Relaxed structures from a DFT study of interstitial C in HfO2 (Pca21)

They can include metastable forms and reference structures, such as a clean host or a free molecule. Learned potentials proposed many of the starting structures, and made any amorphous part.

A periodic cell (CHf32O64, charge -1, net moment 1 μB), relaxed in HSE06:
97
Lattice="10.4923 0 0 5.2462 -10.0601 0 5.2462 0 -10.1175" pbc="T T T"
Hf 13.289 -6.213 -10.101
Hf 18.554 -6.212 -10.084
Hf 10.676 -3.86 -10.107
Hf 15.941 -3.864 -10.114
O 19.767 -9.878 -8.865
O 14.496 -9.831 -8.925
O 6.648 -0.206 -8.878
O 11.907 -0.18 -8.913
O 11.908 -5.223 -8.85
O 17.177 -5.223 -8.816
O 14.544 -4.854 -8.846
O 9.303 -4.841 -8.823
O 11.238 -2.838 -8.357
O 8.583 -2.161 -8.373
O 11.189 -7.901 -8.309
O 16.432 -7.91 -8.313
O 8.579 -7.207 -8.286
O 13.815 -7.196 -8.29
O 5.957 -2.881 -8.259
O 13.822 -2.171 -8.291
Hf 10.338 -1.117 -7.763
Hf 12.923 -8.891 -7.598
Hf 18.193 -8.895 -7.601
Hf 10.333 -6.201 -7.551
Hf 15.583 -6.215 -7.568
Hf 12.948 -3.871 -7.574
Hf 7.737 -3.84 -7.56
Hf 5.074 -1.182 -7.592
O 14.34 -9.91 -6.386
O 11.717 -0.245 -6.393
O 9.076 -9.88 -6.336
O 11.747 -5.251 -6.324
O 6.463 -5.219 -6.308
O 9.063 -4.902 -6.307
O 14.357 -4.856 -6.322
O 6.449 -0.174 -6.347
O 9.813 -2.354 -6.14
O 7.148 -7.924 -5.791
O 12.417 -7.913 -5.763
O 9.787 -7.216 -5.76
O 15.036 -7.236 -5.764
O 4.565 -2.157 -5.756
O 7.216 -2.861 -5.714
O 12.483 -2.929 -5.735
Hf 15.877 -8.99 -5.075
Hf 10.649 -8.901 -5.061
Hf 8.021 -6.229 -5.057
Hf 13.305 -6.221 -5.059
Hf 13.271 -1.19 -5.07
Hf 5.429 -3.859 -5.048
Hf 8.03 -1.119 -4.988
Hf 10.729 -3.87 -4.907
C 10.132 -1.803 -4.912
O 9.256 -9.881 -3.816
O 14.399 -9.674 -3.763
O 11.916 -5.253 -3.775
O 6.646 -5.235 -3.79
O 9.246 -4.825 -3.768
O 14.534 -4.839 -3.794
O 6.604 -0.186 -3.804
O 11.912 -0.165 -3.808
O 5.944 -7.898 -3.26
O 11.176 -7.895 -3.231
O 8.575 -7.196 -3.24
O 13.781 -7.13 -3.187
O 5.911 -2.892 -3.221
O 3.281 -2.168 -3.225
O 8.417 -2.074 -3.05
O 11.176 -3.064 -2.902
Hf 10.288 -1.243 -2.639
Hf 7.688 -8.885 -2.539
Hf 12.932 -8.867 -2.516
Hf 5.078 -6.229 -2.53
Hf 10.32 -6.193 -2.514
Hf 7.678 -3.878 -2.503
Hf 12.99 -3.896 -2.469
Hf 5.064 -1.174 -2.543
O 9.094 -9.869 -1.303
O 14.353 -9.891 -1.28
O 6.474 -5.242 -1.259
O 1.214 -0.234 -1.313
O 6.466 -0.197 -1.29
O 11.741 -5.287 -1.224
O 3.877 -4.859 -1.229
O 9.092 -4.847 -1.247
O 7.173 -7.916 -0.711
O 12.433 -7.907 -0.674
O 4.553 -7.221 -0.711
O 9.786 -7.198 -0.721
O 7.176 -2.898 -0.69
O 4.563 -2.157 -0.724
O 9.824 -2.167 -0.675
O 1.992 -2.934 -0.617
Hf 5.415 -8.93 -0.03
Hf 10.675 -8.877 -0.041
Hf 2.779 -1.176 -0.043
Hf 8.076 -1.2 -0.034

A periodic cell (CHf32O64, charge -2), relaxed in HSE06:
97
Lattice="10.4923 0 0 5.2462 -10.0601 0 5.2462 0 -10.1175" pbc="T T T"
Hf 10.662 -3.833 -10.105
Hf 13.008 -6.504 -9.753
O 14.488 -9.856 -8.885
O 19.755 -9.831 -8.921
O 17.148 -5.215 -8.852
O 9.267 -4.822 -8.873
O 6.606 -0.261 -8.887
O 11.887 -0.168 -8.881
C 11.414 -7.692 -8.775
O 11.913 -5.033 -8.808
O 14.504 -4.885 -8.833
O 16.453 -7.889 -8.302
O 8.567 -7.162 -8.285
O 5.925 -2.886 -8.262
O 11.212 -2.796 -8.294
O 8.571 -2.152 -8.307
O 13.829 -2.128 -8.313
O 13.904 -7.201 -8.015
Hf 18.218 -8.877 -7.624
Hf 10.35 -6.198 -7.558
Hf 15.625 -6.17 -7.563
Hf 7.703 -3.841 -7.599
Hf 12.999 -3.808 -7.566
Hf 5.094 -1.129 -7.631
Hf 10.326 -1.146 -7.602
Hf 12.91 -8.933 -7.544
O 10.966 -8.182 -7.472
O 9.112 -9.869 -6.358
O 11.751 -0.197 -6.37
O 14.383 -9.87 -6.342
O 11.768 -5.251 -6.309
O 6.512 -5.207 -6.306
O 9.115 -4.791 -6.334
O 14.386 -4.797 -6.307
O 6.534 -0.287 -6.303
O 7.215 -7.905 -5.79
O 7.199 -2.883 -5.753
O 12.425 -2.872 -5.756
O 4.558 -2.163 -5.786
O 9.821 -2.159 -5.763
O 15.132 -7.129 -5.693
O 12.56 -7.993 -5.555
O 9.813 -7.085 -5.613
Hf 15.925 -8.887 -5.096
Hf 10.703 -8.839 -5.107
Hf 10.676 -3.886 -5.052
Hf 13.313 -1.171 -5.09
Hf 8.053 -6.184 -5.048
Hf 13.332 -6.197 -5.043
Hf 5.442 -3.834 -5.044
Hf 8.063 -1.183 -5.049
O 9.299 -9.869 -3.852
O 11.896 -0.211 -3.861
O 14.532 -9.881 -3.826
O 6.663 -5.218 -3.766
O 11.909 -5.218 -3.784
O 9.273 -4.845 -3.796
O 14.54 -4.83 -3.783
O 6.654 -0.188 -3.797
O 5.928 -7.919 -3.315
O 3.315 -2.162 -3.251
O 11.139 -7.907 -3.189
O 8.549 -7.188 -3.245
O 13.804 -7.163 -3.235
O 5.943 -2.85 -3.241
O 11.19 -2.883 -3.243
O 8.564 -2.2 -3.241
Hf 7.703 -8.905 -2.619
Hf 12.913 -8.848 -2.56
Hf 10.297 -1.211 -2.562
Hf 5.094 -6.22 -2.529
Hf 10.244 -6.201 -2.458
Hf 7.704 -3.896 -2.467
Hf 12.944 -3.868 -2.52
Hf 5.08 -1.156 -2.55
O 1.256 -0.27 -1.351
O 9.067 -9.861 -1.303
O 14.263 -9.926 -1.349
O 3.835 -4.838 -1.265
O 9.16 -4.739 -1.295
O 6.43 -0.176 -1.276
O 11.717 -5.256 -1.248
O 6.413 -5.213 -1.217
O 7.072 -7.875 -0.984
O 4.429 -7.269 -0.863
O 12.368 -7.885 -0.715
O 1.914 -2.895 -0.701
O 7.154 -2.832 -0.724
O 4.532 -2.152 -0.729
O 9.807 -2.136 -0.69
O 9.666 -7.194 -0.616
Hf 5.412 -8.935 -0.191
Hf 10.639 -8.862 -0.015
Hf 13.305 -6.204 -0.005
Hf 10.618 -3.895 0.001
Hf 2.782 -1.181 -0.03
Hf 8.025 -1.152 -0.021

A periodic cell (CHf32O64, charge +4), relaxed in DD-RSH-CAM:
97
Lattice="10.4923 0 0 5.2462 -10.0601 0 5.2462 0 -10.1175" pbc="T T T"
Hf 15.937 -8.902 -10.113
Hf 18.525 -6.194 -10.116
Hf 8.026 -1.14 -10.114
O 19.777 -9.822 -8.859
O 14.477 -4.979 -8.927
O 11.892 -0.204 -8.85
O 6.628 -0.113 -8.851
O 14.541 -9.874 -8.799
O 11.914 -5.741 -8.797
O 17.156 -5.182 -8.832
O 9.264 -4.795 -8.84
O 13.417 -7.274 -8.368
C 12.21 -6.914 -8.441
O 16.371 -7.855 -8.335
O 8.562 -7.212 -8.301
O 11.24 -3.023 -8.342
O 5.928 -2.835 -8.324
O 8.582 -2.136 -8.319
O 13.813 -2.15 -8.338
O 11.29 -7.735 -8.192
Hf 18.145 -8.893 -7.569
Hf 7.644 -3.772 -7.573
Hf 10.371 -1.257 -7.574
Hf 5.031 -1.159 -7.6
Hf 15.653 -6.134 -7.543
Hf 13.028 -9.198 -7.417
Hf 10.002 -6.071 -7.389
Hf 13.003 -3.731 -7.441
O 11.633 -5.174 -6.381
O 14.372 -10.022 -6.259
O 9.087 -9.85 -6.33
O 6.391 -5.184 -6.284
O 14.294 -4.899 -6.336
O 8.922 -4.848 -6.269
O 6.461 -0.244 -6.315
O 11.698 -0.179 -6.32
O 14.951 -7.297 -5.926
O 4.468 -2.203 -5.857
O 7.117 -7.861 -5.803
O 12.397 -7.926 -5.835
O 7.118 -2.847 -5.768
O 12.392 -2.805 -5.784
O 9.765 -2.259 -5.825
O 9.71 -7.193 -5.696
Hf 10.671 -8.881 -5.041
Hf 15.911 -8.884 -5.03
Hf 13.294 -6.257 -5.042
Hf 5.375 -3.812 -5.018
Hf 10.66 -3.849 -5.008
Hf 8.046 -1.25 -4.971
Hf 13.29 -1.12 -5.031
Hf 7.949 -6.228 -4.925
O 14.54 -9.889 -3.776
O 9.275 -9.828 -3.785
O 11.936 -5.206 -3.816
O 9.293 -4.859 -3.825
O 14.526 -4.859 -3.795
O 6.654 -0.169 -3.799
O 11.913 -0.158 -3.782
O 6.629 -5.166 -3.745
O 11.245 -7.859 -3.305
O 5.999 -7.833 -3.295
O 13.879 -7.226 -3.295
O 11.236 -2.852 -3.264
O 5.974 -2.795 -3.269
O 3.373 -2.161 -3.284
O 8.628 -2.185 -3.243
O 8.564 -7.125 -3.111
Hf 10.419 -6.167 -2.591
Hf 7.706 -8.865 -2.501
Hf 12.959 -8.88 -2.534
Hf 5.081 -6.195 -2.506
Hf 7.681 -3.801 -2.534
Hf 12.975 -3.833 -2.535
Hf 10.36 -1.18 -2.528
Hf 5.079 -1.121 -2.535
O 9.185 -4.74 -1.369
O 14.357 -9.861 -1.28
O 11.746 -5.203 -1.267
O 3.86 -4.83 -1.262
O 1.228 -0.168 -1.275
O 6.484 -0.177 -1.273
O 9.092 -9.849 -1.238
O 6.501 -5.174 -1.216
O 9.827 -7.194 -0.758
O 7.126 -7.853 -0.7
O 12.413 -7.882 -0.732
O 4.533 -7.199 -0.718
O 1.921 -2.829 -0.731
O 7.139 -2.835 -0.735
O 4.518 -2.137 -0.74
O 9.794 -2.138 -0.709
Hf 8.202 -6.136 -0.329
Hf 5.352 -8.941 -0.107
Hf 5.343 -3.768 -0.062
Hf 10.691 -3.825 -0.011
Hf 8.042 -1.165 -0.02

A periodic cell (CHf32O64, charge +3, net moment 1 μB), relaxed in DD-RSH-CAM:
97
Lattice="10.4923 0 0 5.2462 -10.0601 0 5.2462 0 -10.1175" pbc="T T T"
Hf 15.901 -8.878 -10.101
Hf 13.264 -6.205 -10.102
Hf 18.509 -6.197 -10.113
Hf 15.871 -3.85 -10.106
Hf 13.254 -1.18 -10.11
O 17.11 -5.218 -8.855
O 14.506 -4.852 -8.853
O 9.247 -4.836 -8.857
O 6.577 -0.239 -8.931
O 14.488 -9.893 -8.812
O 19.734 -9.87 -8.843
O 11.884 -5.214 -8.83
O 11.879 -0.183 -8.848
O 11.166 -7.88 -8.334
O 16.447 -7.876 -8.318
O 8.564 -7.195 -8.311
O 13.838 -7.217 -8.332
O 5.94 -2.867 -8.301
O 11.211 -2.867 -8.328
O 8.584 -2.171 -8.313
O 13.807 -2.183 -8.312
Hf 12.826 -8.918 -7.846
Hf 15.585 -6.173 -7.661
Hf 18.184 -8.883 -7.575
Hf 10.29 -6.179 -7.59
Hf 7.682 -3.85 -7.597
Hf 12.949 -3.869 -7.581
Hf 5.048 -1.178 -7.587
Hf 10.382 -1.231 -7.647
O 6.454 -0.08 -6.379
O 9.053 -9.891 -6.295
O 6.435 -5.248 -6.322
O 11.684 -5.208 -6.276
O 14.341 -4.893 -6.315
O 9.078 -4.823 -6.319
O 11.687 -0.205 -6.31
O 14.214 -9.497 -6.233
O 7.151 -7.865 -5.768
O 12.688 -7.856 -5.824
O 14.881 -7.38 -5.771
O 9.851 -7.214 -5.798
O 7.167 -2.86 -5.793
O 12.394 -2.875 -5.789
O 4.546 -2.18 -5.788
O 9.758 -2.034 -5.818
C 13.932 -8.319 -5.632
Hf 5.449 -3.851 -5.063
Hf 10.593 -8.934 -5.018
Hf 8.067 -6.19 -5.038
Hf 10.614 -3.78 -5.044
Hf 8.011 -1.238 -4.956
Hf 13.317 -1.228 -5.04
Hf 16.145 -8.978 -4.872
Hf 13.213 -5.939 -4.932
O 14.615 -9.96 -3.78
O 9.347 -9.899 -3.76
O 6.653 -5.219 -3.795
O 9.284 -4.847 -3.79
O 14.517 -4.793 -3.791
O 12.039 -0.156 -3.751
O 6.7 -0.126 -3.805
O 11.869 -5.096 -3.75
O 11.259 -7.815 -3.348
O 8.607 -7.217 -3.272
O 13.824 -7.141 -3.275
O 5.993 -2.833 -3.297
O 11.216 -2.788 -3.289
O 8.583 -2.221 -3.27
O 6.006 -7.877 -3.181
O 3.358 -2.167 -3.236
Hf 12.954 -8.834 -2.514
Hf 5.062 -6.19 -2.508
Hf 10.316 -6.201 -2.509
Hf 7.691 -3.885 -2.505
Hf 12.935 -3.788 -2.461
Hf 5.109 -1.2 -2.487
Hf 10.327 -1.195 -2.464
Hf 7.767 -8.859 -2.423
O 14.299 -9.873 -1.258
O 6.451 -5.232 -1.254
O 9.068 -4.857 -1.253
O 3.827 -4.843 -1.266
O 1.198 -0.167 -1.28
O 6.456 -0.158 -1.264
O 9.097 -9.902 -1.221
O 11.687 -5.194 -1.249
O 12.362 -7.861 -0.753
O 4.494 -7.208 -0.756
O 9.741 -7.233 -0.763
O 7.12 -2.852 -0.745
O 1.862 -2.837 -0.721
O 4.513 -2.204 -0.728
O 9.74 -2.176 -0.719
O 7.159 -7.928 -0.632
Hf 5.336 -8.9 -0.041
Hf 5.404 -3.884 -0.003
Hf 2.793 -1.205 -0.001

A periodic cell (CHf32O64, charge +2), relaxed in DD-RSH-CAM:
97
Lattice="10.4923 0 0 5.2462 -10.0601 0 5.2462 0 -10.1175" pbc="T T T"
Hf 13.288 -6.229 -10.113
Hf 10.659 -3.868 -10.098
Hf 8.044 -1.169 -10.115
O 19.729 -9.932 -8.907
O 11.862 -0.256 -8.861
O 6.633 -0.035 -8.905
O 14.546 -9.882 -8.841
O 11.883 -5.275 -8.782
O 17.166 -5.252 -8.846
O 9.223 -4.888 -8.829
O 14.53 -4.866 -8.844
C 10.165 -8.005 -8.588
O 16.56 -7.861 -8.332
O 9.017 -7.409 -8.314
O 13.789 -7.239 -8.304
O 11.172 -2.943 -8.261
O 5.954 -2.836 -8.344
O 8.564 -2.154 -8.294
O 13.824 -2.18 -8.324
O 11.019 -7.886 -7.67
Hf 18.103 -9.027 -7.551
Hf 15.577 -6.205 -7.57
Hf 7.646 -3.828 -7.593
Hf 12.998 -3.836 -7.557
Hf 5.092 -1.157 -7.602
Hf 10.318 -1.226 -7.582
Hf 13.044 -8.949 -7.536
Hf 10.348 -5.857 -7.348
O 14.362 -9.897 -6.328
O 9.123 -9.837 -6.348
O 6.464 -5.203 -6.323
O 14.352 -4.849 -6.315
O 9.069 -4.737 -6.275
O 6.489 -0.182 -6.347
O 11.721 -0.182 -6.349
O 11.766 -5.114 -6.217
O 7.196 -7.877 -5.817
O 15.063 -7.207 -5.793
O 7.15 -2.842 -5.801
O 12.429 -2.807 -5.77
O 4.555 -2.164 -5.821
O 12.488 -7.909 -5.695
O 9.807 -2.138 -5.741
O 9.814 -7.042 -5.621
Hf 10.695 -8.828 -5.067
Hf 15.924 -8.882 -5.037
Hf 8.026 -6.202 -4.995
Hf 13.325 -6.198 -5.007
Hf 5.428 -3.836 -5.045
Hf 8.028 -1.176 -5.05
Hf 13.341 -1.163 -5.046
Hf 10.691 -3.771 -4.947
O 9.31 -9.851 -3.803
O 14.529 -9.873 -3.825
O 6.662 -5.198 -3.771
O 11.933 -5.195 -3.75
O 9.286 -4.824 -3.762
O 14.553 -4.835 -3.782
O 6.657 -0.166 -3.81
O 11.925 -0.172 -3.844
O 13.851 -7.196 -3.261
O 5.982 -2.837 -3.255
O 3.366 -2.162 -3.266
O 8.591 -2.197 -3.274
O 5.97 -7.91 -3.241
O 11.203 -7.88 -3.236
O 8.56 -7.183 -3.209
O 11.249 -2.851 -3.212
Hf 12.932 -8.866 -2.559
Hf 10.311 -1.2 -2.587
Hf 7.75 -8.911 -2.548
Hf 5.102 -6.203 -2.531
Hf 10.32 -6.199 -2.525
Hf 7.705 -3.863 -2.505
Hf 12.991 -3.834 -2.51
Hf 5.099 -1.163 -2.523
O 14.311 -9.937 -1.353
O 1.292 -0.305 -1.364
O 9.106 -9.875 -1.258
O 11.731 -5.231 -1.257
O 3.856 -4.84 -1.261
O 6.478 -0.183 -1.27
O 6.463 -5.23 -1.23
O 9.093 -4.855 -1.249
O 4.47 -7.229 -0.833
O 9.78 -2.186 -0.754
O 7.114 -7.909 -0.726
O 12.42 -7.892 -0.72
O 9.777 -7.214 -0.71
O 1.94 -2.892 -0.685
O 7.144 -2.888 -0.696
O 4.54 -2.183 -0.713
Hf 5.36 -8.992 -0.313
Hf 13.255 -6.156 -0.095
Hf 10.673 -8.895 -0.008
Hf 10.657 -3.857 -0.006
Hf 8.03 -1.211 -0.019

A periodic cell (CHf32O64, charge +1, net moment 1 μB), relaxed in DD-RSH-CAM:
97
Lattice="10.4923 0 0 5.2462 -10.0601 0 5.2462 0 -10.1175" pbc="T T T"
Hf 13.273 -6.227 -10.114
Hf 10.659 -3.86 -10.096
Hf 8.04 -1.162 -10.115
O 19.73 -9.96 -8.941
O 11.868 -0.246 -8.865
O 6.635 -0.038 -8.893
O 14.538 -9.881 -8.847
O 17.177 -5.252 -8.843
O 11.92 -5.228 -8.791
O 9.242 -4.881 -8.846
O 14.547 -4.874 -8.849
C 10.262 -7.818 -8.583
O 16.539 -7.873 -8.328
O 8.935 -7.422 -8.263
O 13.767 -7.232 -8.297
O 11.178 -2.92 -8.267
O 5.965 -2.835 -8.346
O 8.567 -2.153 -8.3
O 13.832 -2.189 -8.33
Hf 18.14 -9.009 -7.577
Hf 15.583 -6.21 -7.576
Hf 7.671 -3.837 -7.593
Hf 13 -3.836 -7.559
Hf 10.322 -1.212 -7.585
Hf 5.092 -1.147 -7.617
Hf 13.014 -8.938 -7.521
O 10.998 -7.981 -7.481
Hf 10.372 -5.927 -7.39
O 9.119 -9.858 -6.358
O 14.365 -9.895 -6.333
O 6.467 -5.206 -6.329
O 9.08 -4.766 -6.302
O 14.363 -4.846 -6.323
O 6.508 -0.231 -6.334
O 11.729 -0.187 -6.348
O 11.781 -5.14 -6.233
O 7.206 -7.885 -5.815
O 15.068 -7.202 -5.798
O 7.164 -2.862 -5.79
O 12.426 -2.82 -5.767
O 4.551 -2.168 -5.822
O 9.805 -2.148 -5.748
O 12.531 -7.952 -5.629
O 9.826 -7.016 -5.551
Hf 15.93 -8.884 -5.053
Hf 10.697 -8.82 -5.102
Hf 5.43 -3.834 -5.055
Hf 8.029 -1.177 -5.051
Hf 13.333 -1.164 -5.053
Hf 8.029 -6.201 -5.004
Hf 13.325 -6.196 -5.018
Hf 10.686 -3.797 -4.975
O 14.535 -9.874 -3.827
O 9.305 -9.847 -3.818
O 6.66 -5.191 -3.777
O 11.928 -5.196 -3.756
O 9.282 -4.814 -3.764
O 14.547 -4.833 -3.791
O 6.656 -0.165 -3.807
O 11.921 -0.174 -3.837
O 5.97 -7.9 -3.267
O 13.842 -7.183 -3.268
O 5.974 -2.836 -3.257
O 3.359 -2.159 -3.265
O 8.585 -2.187 -3.265
O 11.192 -7.89 -3.222
O 8.544 -7.168 -3.188
O 11.238 -2.856 -3.228
Hf 12.934 -8.857 -2.563
Hf 10.316 -1.193 -2.581
Hf 7.734 -8.9 -2.546
Hf 5.094 -6.204 -2.542
Hf 10.317 -6.204 -2.529
Hf 7.705 -3.859 -2.509
Hf 12.981 -3.835 -2.512
Hf 5.098 -1.154 -2.535
O 14.312 -9.936 -1.352
O 9.097 -9.873 -1.268
O 11.729 -5.233 -1.252
O 3.85 -4.845 -1.266
O 1.27 -0.281 -1.344
O 6.47 -0.179 -1.274
O 6.45 -5.231 -1.234
O 9.083 -4.859 -1.25
O 4.434 -7.254 -0.884
O 9.779 -2.196 -0.76
O 7.107 -7.906 -0.734
O 12.411 -7.896 -0.71
O 9.772 -7.211 -0.703
O 1.936 -2.885 -0.695
O 7.144 -2.89 -0.706
O 4.538 -2.175 -0.717
Hf 5.34 -8.966 -0.26
Hf 13.278 -6.171 -0.072
Hf 10.667 -8.893 -0.007
Hf 10.66 -3.86 -0.004
Hf 8.031 -1.204 -0.024

A periodic cell (CHf32O64), relaxed in DD-RSH-CAM:
97
Lattice="10.4923 0 0 5.2462 -10.0601 0 5.2462 0 -10.1175" pbc="T T T"
Hf 15.908 -8.891 -10.116
Hf 13.261 -6.22 -10.11
Hf 18.56 -6.23 -10.084
Hf 10.669 -3.871 -10.093
Hf 15.914 -3.871 -10.11
Hf 8.05 -1.185 -10.099
O 19.788 -9.884 -8.929
O 11.912 -0.19 -8.859
O 6.663 -0.07 -8.884
O 14.553 -9.894 -8.837
C 10.757 -7.592 -8.765
O 17.146 -5.221 -8.844
O 11.955 -5.144 -8.817
O 14.545 -4.87 -8.844
O 9.238 -4.779 -8.838
O 16.427 -7.896 -8.305
O 8.56 -7.199 -8.261
O 13.742 -7.232 -8.297
O 11.21 -2.854 -8.303
O 5.965 -2.817 -8.34
O 13.844 -2.163 -8.326
O 8.567 -2.136 -8.271
Hf 18.184 -8.888 -7.59
O 11.144 -7.933 -7.602
Hf 15.575 -6.204 -7.577
Hf 7.671 -3.835 -7.588
Hf 12.989 -3.827 -7.56
Hf 10.357 -1.194 -7.57
Hf 5.098 -1.127 -7.612
Hf 13.058 -8.967 -7.514
Hf 10.293 -6.018 -7.436
O 9.123 -9.838 -6.358
O 14.379 -9.906 -6.309
O 6.442 -5.204 -6.323
O 11.745 -5.16 -6.265
O 9.037 -4.777 -6.276
O 14.344 -4.842 -6.316
O 6.513 -0.228 -6.32
O 11.732 -0.175 -6.336
O 7.181 -7.886 -5.78
O 15.05 -7.211 -5.801
O 7.151 -2.857 -5.776
O 12.411 -2.82 -5.775
O 4.544 -2.163 -5.822
O 9.808 -2.165 -5.752
O 12.521 -7.969 -5.627
O 9.802 -7.104 -5.617
Hf 10.704 -8.854 -5.06
Hf 5.417 -3.838 -5.051
Hf 13.321 -1.16 -5.066
Hf 15.933 -8.89 -5.05
Hf 8.027 -6.202 -5.016
Hf 13.305 -6.205 -5.038
Hf 10.679 -3.831 -4.996
Hf 8.039 -1.191 -5.039
O 9.308 -9.871 -3.807
O 14.546 -9.895 -3.813
O 6.658 -5.203 -3.782
O 11.922 -5.22 -3.763
O 9.289 -4.842 -3.76
O 14.537 -4.846 -3.785
O 6.67 -0.18 -3.786
O 11.925 -0.186 -3.829
O 5.967 -7.908 -3.261
O 13.83 -7.204 -3.297
O 5.966 -2.848 -3.253
O 3.35 -2.182 -3.267
O 8.589 -2.216 -3.272
O 11.186 -7.902 -3.213
O 8.556 -7.185 -3.206
O 11.233 -2.881 -3.231
Hf 10.315 -1.226 -2.576
Hf 7.733 -8.901 -2.546
Hf 12.941 -8.858 -2.533
Hf 5.067 -6.225 -2.532
Hf 10.322 -6.207 -2.506
Hf 7.697 -3.874 -2.511
Hf 12.978 -3.869 -2.496
Hf 5.088 -1.174 -2.52
O 14.279 -9.972 -1.345
O 9.086 -9.884 -1.257
O 11.709 -5.224 -1.251
O 1.27 -0.293 -1.346
O 6.449 -0.188 -1.262
O 6.447 -5.248 -1.24
O 3.855 -4.881 -1.243
O 9.072 -4.859 -1.247
O 4.402 -7.33 -0.926
O 7.125 -7.908 -0.762
O 12.382 -7.893 -0.707
O 9.759 -7.21 -0.701
O 1.941 -2.885 -0.695
O 7.151 -2.872 -0.729
O 4.536 -2.187 -0.717
O 9.791 -2.194 -0.745
Hf 5.357 -9.013 -0.255
Hf 8.023 -1.199 -0.003

A periodic cell (CHf32O64, charge -1, net moment 1 μB), relaxed in DD-RSH-CAM:
97
Lattice="10.4923 0 0 5.2462 -10.0601 0 5.2462 0 -10.1175" pbc="T T T"
Hf 13.286 -6.216 -10.096
Hf 18.55 -6.214 -10.08
Hf 10.673 -3.858 -10.102
Hf 15.939 -3.862 -10.106
O 19.776 -9.891 -8.86
O 14.51 -9.846 -8.918
O 6.657 -0.194 -8.874
O 11.912 -0.172 -8.905
O 11.917 -5.211 -8.849
O 17.185 -5.212 -8.814
O 9.311 -4.852 -8.823
O 14.553 -4.866 -8.845
O 11.247 -2.829 -8.365
O 8.596 -2.17 -8.379
O 11.199 -7.892 -8.319
O 16.443 -7.899 -8.323
O 8.588 -7.215 -8.299
O 13.825 -7.205 -8.302
O 5.966 -2.872 -8.269
O 13.832 -2.18 -8.299
Hf 10.344 -1.119 -7.748
Hf 12.924 -8.887 -7.591
Hf 18.196 -8.892 -7.593
Hf 15.585 -6.216 -7.562
Hf 12.952 -3.87 -7.569
Hf 7.739 -3.838 -7.555
Hf 5.076 -1.184 -7.584
Hf 10.334 -6.205 -7.548
O 14.328 -9.914 -6.381
O 11.712 -0.225 -6.389
O 9.067 -9.892 -6.332
O 6.454 -5.208 -6.306
O 11.74 -5.242 -6.324
O 9.053 -4.916 -6.31
O 14.349 -4.867 -6.32
O 6.439 -0.16 -6.344
O 9.805 -2.367 -6.143
O 7.139 -7.912 -5.801
O 12.408 -7.903 -5.773
O 9.778 -7.225 -5.772
O 15.026 -7.244 -5.774
O 4.557 -2.164 -5.765
O 7.206 -2.853 -5.727
O 12.479 -2.923 -5.745
Hf 15.874 -8.985 -5.066
Hf 10.646 -8.897 -5.052
Hf 8.02 -6.23 -5.052
Hf 13.303 -6.222 -5.052
Hf 13.269 -1.192 -5.062
Hf 5.426 -3.857 -5.042
Hf 8.023 -1.119 -4.983
Hf 10.733 -3.872 -4.906
C 10.132 -1.804 -4.923
O 9.264 -9.892 -3.814
O 14.406 -9.686 -3.753
O 6.655 -5.224 -3.788
O 11.926 -5.244 -3.773
O 9.258 -4.838 -3.767
O 14.543 -4.849 -3.791
O 6.612 -0.174 -3.799
O 11.915 -0.159 -3.806
O 5.952 -7.89 -3.27
O 8.584 -7.207 -3.251
O 11.187 -7.887 -3.24
O 13.791 -7.138 -3.198
O 5.92 -2.884 -3.232
O 3.291 -2.175 -3.236
O 8.423 -2.081 -3.058
O 11.186 -3.056 -2.912
Hf 10.286 -1.246 -2.626
Hf 7.688 -8.886 -2.533
Hf 12.938 -8.867 -2.511
Hf 5.08 -6.23 -2.524
Hf 10.323 -6.197 -2.507
Hf 7.682 -3.876 -2.497
Hf 12.991 -3.891 -2.462
Hf 5.067 -1.175 -2.535
O 9.084 -9.88 -1.3
O 14.342 -9.902 -1.27
O 6.465 -5.23 -1.257
O 1.205 -0.223 -1.306
O 6.456 -0.184 -1.286
O 11.732 -5.274 -1.222
O 3.869 -4.87 -1.226
O 9.085 -4.859 -1.246
O 7.162 -7.907 -0.723
O 12.422 -7.897 -0.686
O 4.543 -7.23 -0.722
O 9.777 -7.207 -0.731
O 7.165 -2.89 -0.7
O 4.554 -2.167 -0.735
O 9.814 -2.176 -0.683
O 1.983 -2.926 -0.625
Hf 5.412 -8.926 -0.021
Hf 10.674 -8.874 -0.033
Hf 2.78 -1.179 -0.033
Hf 8.072 -1.204 -0.024
